Relaxed structures: Sr2Ag4ZnAl3

One point defect at a time was put into Sr2Ag4ZnAl3: Al vacancy (5-fold site); Sr vacancy. The perfect cell has 40 atoms. Its lattice was held, and the atoms relaxed.

Sr2Ag4ZnAl3 (P-4m2), relaxed in r2SCAN:
{"group": "P-4m2", "cell": {"a": 4.477, "c": 10.969}, "sites": [["Ag", "1a", 0, 0, 0], ["Ag", "1b", 0.5, 0.5, 0], ["Ag", "2g", 0, 0.5, 0.6319], ["Al", "1d", 0, 0, 0.5], ["Al", "2g", 0, 0.5, 0.8745], ["Sr", "2g", 0, 0.5, 0.2514], ["Zn", "1c", 0.5, 0.5, 0.5]]}

Sr2Ag4ZnAl3 (P-4m2), relaxed in PBEsol:
{"group": "P-4m2", "cell": {"a": 4.422, "c": 10.92}, "sites": [["Ag", "1a", 0, 0, 0], ["Ag", "1b", 0.5, 0.5, 0], ["Ag", "2g", 0, 0.5, 0.6333], ["Al", "1d", 0, 0, 0.5], ["Al", "2g", 0, 0.5, 0.8733], ["Sr", "2g", 0, 0.5, 0.2516], ["Zn", "1c", 0.5, 0.5, 0.5]]}

A neutral Al vacancy (5-fold site) in Sr2Ag4ZnAl3 (P-4m2), 40-atom cell, relaxed in r2SCAN:
39
Lattice="0 8.9541 0 -8.9541 0 0 4.4771 4.4771 10.9688" pbc="T T T"
Ag -4.477 4.621 0.048
Ag -6.564 6.716 0.039
Ag -2.39 6.716 0.039
Ag -4.477 8.81 0.048
Al -6.744 4.451 1.367
Al -2.21 4.451 1.367
Al -6.744 8.98 1.367
Al -2.21 8.98 1.367
Sr -4.477 2.239 2.638
Sr 0 6.716 2.625
Sr 0 2.239 2.873
Sr -4.477 6.716 2.861
Ag -6.712 4.479 4.034
Ag -2.243 4.479 4.034
Ag -6.712 8.952 4.034
Ag -2.243 8.952 4.034
Zn -6.447 2.239 5.476
Zn -2.507 2.239 5.476
Al -4.477 4.332 5.513
Al 0 4.737 5.475
Zn -2.078 6.716 5.499
Zn 2.078 6.716 5.499
Al 0 8.694 5.475
Al -4.477 9.099 5.513
Ag 0 11.193 6.335
Ag -4.477 6.716 6.691
Ag 0 6.716 7.226
Ag -4.477 11.193 7.224
Sr -2.169 4.405 8.232
Sr 2.169 4.405 8.232
Sr -2.169 9.026 8.232
Sr 2.169 9.026 8.232
Al -4.477 6.716 9.319
Al 0 6.716 9.814
Al -4.477 11.193 9.815
Ag -4.477 4.605 10.94
Ag -2.364 6.716 10.934
Ag 2.364 6.716 10.934
Ag -4.477 8.826 10.94

A neutral Al vacancy (5-fold site) in Sr2Ag4ZnAl3 (P-4m2), 40-atom cell, relaxed in PBEsol:
39
Lattice="0 8.8441 0 -8.8441 0 0 4.4221 4.4221 10.9195" pbc="T T T"
Ag -4.422 4.573 0.03
Ag -6.473 6.633 0.026
Ag -2.371 6.633 0.026
Ag -4.422 8.693 0.03
Al -6.658 4.398 1.377
Al -2.186 4.398 1.377
Al -6.658 8.868 1.377
Al -2.186 8.868 1.377
Sr -4.422 2.211 2.63
Sr 0 6.633 2.613
Sr -4.422 6.633 2.844
Sr 0 2.211 2.864
Ag -6.627 4.427 4.004
Ag -2.217 4.427 4.004
Ag -6.627 8.84 4.004
Ag -2.217 8.84 4.004
Zn -6.385 2.211 5.447
Zn -2.459 2.211 5.447
Al 0 4.669 5.442
Al 0 8.597 5.442
Al -4.422 4.284 5.491
Zn -2.066 6.633 5.482
Zn 2.066 6.633 5.482
Al -4.422 8.982 5.491
Ag 0 11.055 6.361
Ag -4.422 6.633 6.684
Ag 0 6.633 7.19
Ag -4.422 11.055 7.19
Sr -2.135 4.344 8.194
Sr 2.135 4.344 8.194
Sr -2.135 8.922 8.194
Sr 2.135 8.922 8.194
Al -4.422 6.633 9.269
Al 0 6.633 9.76
Al -4.422 11.055 9.762
Ag -4.422 4.548 10.891
Ag -2.333 6.633 10.886
Ag 2.333 6.633 10.886
Ag -4.422 8.718 10.891

A neutral Sr vacancy in Sr2Ag4ZnAl3 (P-4m2), 40-atom cell, relaxed in r2SCAN:
39
Lattice="0 8.9541 0 -8.9541 0 0 4.4771 4.4771 10.9688" pbc="T T T"
Ag -4.477 0.083 0.041
Ag -4.477 4.394 0.041
Ag -6.804 6.716 0.035
Ag -2.151 6.716 0.035
Al -6.763 4.432 1.397
Al -2.191 4.432 1.397
Al -6.763 8.999 1.397
Al -2.191 8.999 1.397
Sr -4.477 6.716 2.67
Sr -4.477 2.239 2.831
Sr 0 6.716 2.831
Ag -6.724 4.473 4.031
Ag -2.23 4.473 4.031
Ag -6.724 8.958 4.031
Ag -2.23 8.958 4.031
Al 0 4.311 5.449
Al 0 9.12 5.449
Zn -2.062 2.239 5.457
Zn 2.062 2.239 5.457
Al -4.477 4.561 5.466
Zn -6.631 6.716 5.479
Zn -2.323 6.716 5.479
Al -4.477 8.871 5.466
Ag 0 6.716 6.794
Ag -4.477 11.193 6.772
Ag -4.477 6.716 7.009
Ag 0 11.193 7.143
Sr -2.23 4.471 8.206
Sr 2.23 4.471 8.206
Sr -2.23 8.96 8.206
Sr 2.23 8.96 8.206
Al 0 6.716 9.509
Al -4.477 11.193 9.493
Al -4.477 6.716 9.631
Al 0 11.193 9.78
Ag -2.22 6.716 10.949
Ag 2.22 6.716 10.949
Ag -4.477 8.978 10.934
Ag -4.477 13.408 10.934

A neutral Sr vacancy in Sr2Ag4ZnAl3 (P-4m2), 40-atom cell, relaxed in PBEsol:
39
Lattice="0 8.8441 0 -8.8441 0 0 4.4221 4.4221 10.9195" pbc="T T T"
Ag -4.422 0.042 0.046
Ag -4.422 4.38 0.046
Ag -6.678 6.633 0.042
Ag -2.166 6.633 0.042
Al -6.684 4.373 1.407
Al -2.16 4.373 1.407
Al -6.684 8.893 1.407
Al -2.16 8.893 1.407
Sr -4.422 6.633 2.716
Sr -4.422 2.211 2.773
Sr 0 6.633 2.778
Ag -6.646 4.409 3.999
Ag -2.198 4.409 3.999
Ag -6.646 8.857 3.999
Ag -2.198 8.857 3.999
Al 0 4.326 5.433
Al -4.422 4.431 5.439
Zn -6.626 6.633 5.447
Zn -2.218 6.633 5.447
Al -4.422 8.835 5.439
Al 0 8.94 5.433
Zn -2.124 2.211 5.456
Zn 2.124 2.211 5.456
Ag -4.422 6.633 6.882
Ag 0 6.633 6.873
Ag -4.422 11.055 6.866
Ag 0 11.055 7.034
Sr -2.203 4.416 8.167
Sr 2.203 4.416 8.167
Sr -2.203 8.85 8.167
Sr 2.203 8.85 8.167
Al -4.422 6.633 9.485
Al 0 6.633 9.519
Al -4.422 11.055 9.511
Al 0 11.055 9.652
Ag -4.422 4.438 10.88
Ag -2.231 6.633 10.89
Ag 2.231 6.633 10.89
Ag -4.422 8.828 10.88
